Relaxed structures: VP2O7

In VP2O7, a fraction x of the V atoms was replaced by Ti. Every composition used one cell of 20 atoms with 2 of these sites, and the atoms and the lattice relaxed.

TiP2O7 (P21), relaxed in PBE:
{"group": "P2_1", "cell": {"a": 4.92, "b": 8.163, "c": 7.021, "beta": 104.88}, "sites": [["O", "2a", 0.0026, 0.6763, 0.8226], ["O", "2a", 0.1374, 0.9334, 0.4552], ["O", "2a", 0.1658, 0.3462, 0.9305], ["O", "2a", 0.285, 0.6373, 0.5213], ["O", "2a", 0.4271, 0.3635, 0.2803], ["O", "2a", 0.4308, 0.3269, 0.6406], ["O", "2a", 0.4512, 0.0976, 0.0937], ["P", "2a", 0.2535, 0.2383, 0.1143], ["P", "2a", 0.3836, 0.8134, 0.5034], ["Ti", "2a", 0.2119, 0.4985, 0.7308]]}
